Relaxed structures: TiPt2Se6

Hydrostatic pressure was applied to TiPt2Se6. The atoms and the lattice relaxed at each pressure.

TiPt2Se6 (P-3m1), relaxed in r2SCAN+D3(BJ) (our DFT code):
{"group": "P-3m1", "cell": {"a": 3.672, "c": 16.646}, "sites": [["Pt", "2c", 0, 0, 0.3389], ["Se", "2d", "1/3", "2/3", 0.0881], ["Se", "2d", "1/3", "2/3", 0.4183], ["Se", "2d", "1/3", "2/3", 0.741], ["Ti", "1a", 0, 0, 0]]}

TiPt2Se6 (P-3m1), relaxed in rVV10 (our DFT code):
{"group": "P-3m1", "cell": {"a": 3.753, "c": 16.5}, "sites": [["Pt", "2c", 0, 0, 0.3389], ["Se", "2d", "1/3", "2/3", 0.0898], ["Se", "2d", "1/3", "2/3", 0.4206], ["Se", "2d", "1/3", "2/3", 0.7434], ["Ti", "1a", 0, 0, 0]]}

TiPt2Se6 (P-3m1), relaxed in HSE06+D3(BJ) (our DFT code):
{"group": "P-3m1", "cell": {"a": 3.641, "c": 15.656}, "sites": [["Pt", "2c", 0, 0, 0.3426], ["Se", "2d", "1/3", "2/3", 0.0931], ["Se", "2d", "1/3", "2/3", 0.4255], ["Se", "2d", "1/3", "2/3", 0.7414], ["Ti", "1a", 0, 0, 0]]}

TiPt2Se6 (P-3m1), relaxed in rev-vdW-DF2 (CP2K):
{"group": "P-3m1", "cell": {"a": 3.713, "c": 16.434}, "sites": [["Pt", "2c", 0, 0, 0.3393], ["Se", "2d", "1/3", "2/3", 0.0901], ["Se", "2d", "1/3", "2/3", 0.4209], ["Se", "2d", "1/3", "2/3", 0.7429], ["Ti", "1a", 0, 0, 0]]}

TiPt2Se6 (P-3m1), at 2 GPa, relaxed in r2SCAN+D3(BJ) (our DFT code):
{"group": "P-3m1", "cell": {"a": 3.661, "c": 15.9}, "sites": [["Pt", "2c", 0, 0, 0.3404], ["Se", "2d", "1/3", "2/3", 0.0919], ["Se", "2d", "1/3", "2/3", 0.4229], ["Se", "2d", "1/3", "2/3", 0.7431], ["Ti", "1a", 0, 0, 0]]}

TiPt2Se6 (P-3m1), at 2 GPa, relaxed in rVV10 (our DFT code):
{"group": "P-3m1", "cell": {"a": 3.734, "c": 15.999}, "sites": [["Pt", "2c", 0, 0, 0.3392], ["Se", "2d", "1/3", "2/3", 0.0924], ["Se", "2d", "1/3", "2/3", 0.4234], ["Se", "2d", "1/3", "2/3", 0.7455], ["Ti", "1a", 0, 0, 0]]}

TiPt2Se6 (P-3m1), at 2 GPa, relaxed in HSE06+D3(BJ) (our DFT code):
{"group": "P-3m1", "cell": {"a": 3.625, "c": 15.25}, "sites": [["Pt", "2c", 0, 0, 0.342], ["Se", "2d", "1/3", "2/3", 0.0954], ["Se", "2d", "1/3", "2/3", 0.427], ["Se", "2d", "1/3", "2/3", 0.7441], ["Ti", "1a", 0, 0, 0]]}

TiPt2Se6 (P-3m1), at 2 GPa, relaxed in rev-vdW-DF2 (CP2K):
{"group": "P-3m1", "cell": {"a": 3.696, "c": 15.865}, "sites": [["Pt", "2c", 0, 0, 0.3397], ["Se", "2d", "1/3", "2/3", 0.093], ["Se", "2d", "1/3", "2/3", 0.4241], ["Se", "2d", "1/3", "2/3", 0.7454], ["Ti", "1a", 0, 0, 0]]}

TiPt2Se6 (P-3m1), at 4 GPa, relaxed in r2SCAN+D3(BJ) (our DFT code):
{"group": "P-3m1", "cell": {"a": 3.646, "c": 15.519}, "sites": [["Pt", "2c", 0, 0, 0.3405], ["Se", "2d", "1/3", "2/3", 0.0939], ["Se", "2d", "1/3", "2/3", 0.425], ["Se", "2d", "1/3", "2/3", 0.7449], ["Ti", "1a", 0, 0, 0]]}

TiPt2Se6 (P-3m1), at 4 GPa, relaxed in rVV10 (our DFT code):
{"group": "P-3m1", "cell": {"a": 3.715, "c": 15.677}, "sites": [["Pt", "2c", 0, 0, 0.3393], ["Se", "2d", "1/3", "2/3", 0.094], ["Se", "2d", "1/3", "2/3", 0.4251], ["Se", "2d", "1/3", "2/3", 0.7471], ["Ti", "1a", 0, 0, 0]]}

TiPt2Se6 (P-3m1), at 4 GPa, relaxed in HSE06+D3(BJ) (our DFT code):
{"group": "P-3m1", "cell": {"a": 3.611, "c": 14.99}, "sites": [["Pt", "2c", 0, 0, 0.3419], ["Se", "2d", "1/3", "2/3", 0.0968], ["Se", "2d", "1/3", "2/3", 0.4282], ["Se", "2d", "1/3", "2/3", 0.7457], ["Ti", "1a", 0, 0, 0]]}

TiPt2Se6 (P-3m1), at 4 GPa, relaxed in rev-vdW-DF2 (CP2K):
{"group": "P-3m1", "cell": {"a": 3.679, "c": 15.528}, "sites": [["Pt", "2c", 0, 0, 0.3398], ["Se", "2d", "1/3", "2/3", 0.0949], ["Se", "2d", "1/3", "2/3", 0.4259], ["Se", "2d", "1/3", "2/3", 0.7471], ["Ti", "1a", 0, 0, 0]]}

TiPt2Se6 (P-3m1), at 6 GPa, relaxed in r2SCAN+D3(BJ) (our DFT code):
{"group": "P-3m1", "cell": {"a": 3.631, "c": 15.24}, "sites": [["Pt", "2c", 0, 0, 0.3406], ["Se", "2d", "1/3", "2/3", 0.0954], ["Se", "2d", "1/3", "2/3", 0.4266], ["Se", "2d", "1/3", "2/3", 0.7463], ["Ti", "1a", 0, 0, 0]]}

TiPt2Se6 (P-3m1), at 6 GPa, relaxed in rVV10 (our DFT code):
{"group": "P-3m1", "cell": {"a": 3.696, "c": 15.439}, "sites": [["Pt", "2c", 0, 0, 0.3393], ["Se", "2d", "1/3", "2/3", 0.0953], ["Se", "2d", "1/3", "2/3", 0.4263], ["Se", "2d", "1/3", "2/3", 0.7485], ["Ti", "1a", 0, 0, 0]]}

TiPt2Se6 (P-3m1), at 6 GPa, relaxed in HSE06+D3(BJ) (our DFT code):
{"group": "P-3m1", "cell": {"a": 3.596, "c": 14.799}, "sites": [["Pt", "2c", 0, 0, 0.3417], ["Se", "2d", "1/3", "2/3", 0.0979], ["Se", "2d", "1/3", "2/3", 0.4292], ["Se", "2d", "1/3", "2/3", 0.7469], ["Ti", "1a", 0, 0, 0]]}

TiPt2Se6 (P-3m1), at 6 GPa, relaxed in rev-vdW-DF2 (CP2K):
{"group": "P-3m1", "cell": {"a": 3.662, "c": 15.284}, "sites": [["Pt", "2c", 0, 0, 0.3397], ["Se", "2d", "1/3", "2/3", 0.0962], ["Se", "2d", "1/3", "2/3", 0.4272], ["Se", "2d", "1/3", "2/3", 0.7485], ["Ti", "1a", 0, 0, 0]]}

TiPt2Se6 (P-3m1), at 8 GPa, relaxed in r2SCAN+D3(BJ) (our DFT code):
{"group": "P-3m1", "cell": {"a": 3.617, "c": 15.03}, "sites": [["Pt", "2c", 0, 0, 0.3407], ["Se", "2d", "1/3", "2/3", 0.0966], ["Se", "2d", "1/3", "2/3", 0.4278], ["Se", "2d", "1/3", "2/3", 0.7475], ["Ti", "1a", 0, 0, 0]]}

TiPt2Se6 (P-3m1), at 8 GPa, relaxed in rVV10 (our DFT code):
{"group": "P-3m1", "cell": {"a": 3.679, "c": 15.25}, "sites": [["Pt", "2c", 0, 0, 0.3392], ["Se", "2d", "1/3", "2/3", 0.0963], ["Se", "2d", "1/3", "2/3", 0.4274], ["Se", "2d", "1/3", "2/3", 0.7496], ["Ti", "1a", 0, 0, 0]]}

TiPt2Se6 (P-3m1), at 8 GPa, relaxed in HSE06+D3(BJ) (our DFT code):
{"group": "P-3m1", "cell": {"a": 3.581, "c": 14.641}, "sites": [["Pt", "2c", 0, 0, 0.3415], ["Se", "2d", "1/3", "2/3", 0.0987], ["Se", "2d", "1/3", "2/3", 0.4299], ["Se", "2d", "1/3", "2/3", 0.7481], ["Ti", "1a", 0, 0, 0]]}

TiPt2Se6 (P-3m1), at 8 GPa, relaxed in rev-vdW-DF2 (CP2K):
{"group": "P-3m1", "cell": {"a": 3.645, "c": 15.097}, "sites": [["Pt", "2c", 0, 0, 0.3396], ["Se", "2d", "1/3", "2/3", 0.0972], ["Se", "2d", "1/3", "2/3", 0.4283], ["Se", "2d", "1/3", "2/3", 0.7497], ["Ti", "1a", 0, 0, 0]]}
